Relaxed structures: AgCu4Sn

In AgCu4Sn, every Cu atom was replaced by Co, Ni or Au. Each began in the structure of AgCu4Sn, and the atoms and the lattice relaxed within its symmetry.

AgCu4Sn (F-43m), relaxed in optB86b-vdW (VASP):
{"group": "F-43m", "cell": {"a": 7.013}, "sites": [["Ag", "4a", 0, 0, 0], ["Cu", "16e", 0.1254, 0.1254, 0.6254], ["Sn", "4c", 0.25, 0.25, 0.25]]}

AgCu4Sn (F-43m), relaxed in TM (VASP):
{"group": "F-43m", "cell": {"a": 6.917}, "sites": [["Ag", "4a", 0, 0, 0], ["Cu", "16e", 0.1252, 0.1252, 0.6252], ["Sn", "4c", 0.25, 0.25, 0.25]]}

AgCu4Sn (F-43m), relaxed in HSE06 (our DFT code):
{"group": "F-43m", "cell": {"a": 7.054}, "sites": [["Ag", "4a", 0, 0, 0], ["Cu", "16e", 0.1252, 0.1252, 0.6252], ["Sn", "4c", 0.25, 0.25, 0.25]]}

AgCu4Sn (F-43m), relaxed in LDA (SIESTA):
{"group": "F-43m", "cell": {"a": 6.884}, "sites": [["Ag", "4a", 0, 0, 0], ["Cu", "16e", 0.1254, 0.1254, 0.6254], ["Sn", "4c", 0.25, 0.25, 0.25]]}

AgCo4Sn (F-43m), spin-polarized, relaxed in optB86b-vdW (VASP):
{"group": "F-43m", "cell": {"a": 6.84}, "sites": [["Ag", "4a", 0, 0, 0], ["Co", "16e", 0.1251, 0.1251, 0.6251], ["Sn", "4c", 0.25, 0.25, 0.25]]}

AgCo4Sn (F-43m), spin-polarized, relaxed in r2SCAN (our DFT code) (doubtful):
{"group": "F-43m", "cell": {"a": 6.908}, "sites": [["Ag", "4a", 0, 0, 0], ["Co", "16e", 0.1249, 0.1249, 0.6249], ["Sn", "4c", 0.25, 0.25, 0.25]]}

AgCo4Sn (F-43m), spin-polarized, relaxed in TM (VASP):
{"group": "F-43m", "cell": {"a": 6.832}, "sites": [["Ag", "4a", 0, 0, 0], ["Co", "16e", 0.125, 0.125, 0.625], ["Sn", "4c", 0.25, 0.25, 0.25]]}

AgCo4Sn (F-43m), spin-polarized, relaxed in HSE06 (our DFT code) (doubtful):
{"group": "F-43m", "cell": {"a": 7.071}, "sites": [["Ag", "4a", 0, 0, 0], ["Co", "16e", 0.1237, 0.1237, 0.6237], ["Sn", "4c", 0.25, 0.25, 0.25]]}

AgNi4Sn (F-43m), relaxed in optB86b-vdW (VASP):
{"group": "F-43m", "cell": {"a": 6.828}, "sites": [["Ag", "4a", 0, 0, 0], ["Ni", "16e", 0.1251, 0.1251, 0.6251], ["Sn", "4c", 0.25, 0.25, 0.25]]}

AgNi4Sn (F-43m), relaxed in TM (VASP):
{"group": "F-43m", "cell": {"a": 6.77}, "sites": [["Ag", "4a", 0, 0, 0], ["Ni", "16e", 0.1251, 0.1251, 0.6251], ["Sn", "4c", 0.25, 0.25, 0.25]]}

AgNi4Sn (F-43m), relaxed in HSE06 (our DFT code):
{"group": "F-43m", "cell": {"a": 6.804}, "sites": [["Ag", "4a", 0, 0, 0], ["Ni", "16e", 0.1248, 0.1248, 0.6248], ["Sn", "4c", 0.25, 0.25, 0.25]]}

AgAu4Sn (F-43m), unstable to distortion according to a learned potential, relaxed in optB86b-vdW (VASP):
{"group": "F-43m", "cell": {"a": 7.794}, "sites": [["Ag", "4a", 0, 0, 0], ["Au", "16e", 0.1253, 0.1253, 0.6253], ["Sn", "4c", 0.25, 0.25, 0.25]]}

AgAu4Sn (F-43m), unstable to distortion according to a learned potential, relaxed in TM (VASP):
{"group": "F-43m", "cell": {"a": 7.721}, "sites": [["Ag", "4a", 0, 0, 0], ["Au", "16e", 0.1253, 0.1253, 0.6253], ["Sn", "4c", 0.25, 0.25, 0.25]]}

AgAu4Sn (F-43m), unstable to distortion according to a learned potential, relaxed in HSE06 (our DFT code):
{"group": "F-43m", "cell": {"a": 7.809}, "sites": [["Ag", "4a", 0, 0, 0], ["Au", "16e", 0.1253, 0.1253, 0.6253], ["Sn", "4c", 0.25, 0.25, 0.25]]}

AgNi4Sn (F-43m), held on the lattice of AgCu4Sn, relaxed in PBEsol (our DFT code):
{"group": "F-43m", "cell": {"a": 6.939}, "sites": [["Ag", "4a", 0, 0, 0], ["Ni", "16e", 0.1251, 0.1251, 0.6251], ["Sn", "4c", 0.25, 0.25, 0.25]]}

AgNi4Sn (F-43m), held on the lattice of AgCu4Sn, relaxed in optB86b-vdW (VASP):
{"group": "F-43m", "cell": {"a": 7.013}, "sites": [["Ag", "4a", 0, 0, 0], ["Ni", "16e", 0.1251, 0.1251, 0.6251], ["Sn", "4c", 0.25, 0.25, 0.25]]}

AgNi4Sn (F-43m), held on the lattice of AgCu4Sn, relaxed in r2SCAN (our DFT code):
{"group": "F-43m", "cell": {"a": 6.979}, "sites": [["Ag", "4a", 0, 0, 0], ["Ni", "16e", 0.1251, 0.1251, 0.6251], ["Sn", "4c", 0.25, 0.25, 0.25]]}

AgNi4Sn (F-43m), held on the lattice of AgCu4Sn, relaxed in TM (VASP):
{"group": "F-43m", "cell": {"a": 6.917}, "sites": [["Ag", "4a", 0, 0, 0], ["Ni", "16e", 0.1252, 0.1252, 0.6252], ["Sn", "4c", 0.25, 0.25, 0.25]]}

AgNi4Sn (F-43m), held on the lattice of AgCu4Sn, relaxed in HSE06 (our DFT code):
{"group": "F-43m", "cell": {"a": 7.053}, "sites": [["Ag", "4a", 0, 0, 0], ["Ni", "16e", 0.1248, 0.1248, 0.6248], ["Sn", "4c", 0.25, 0.25, 0.25]]}
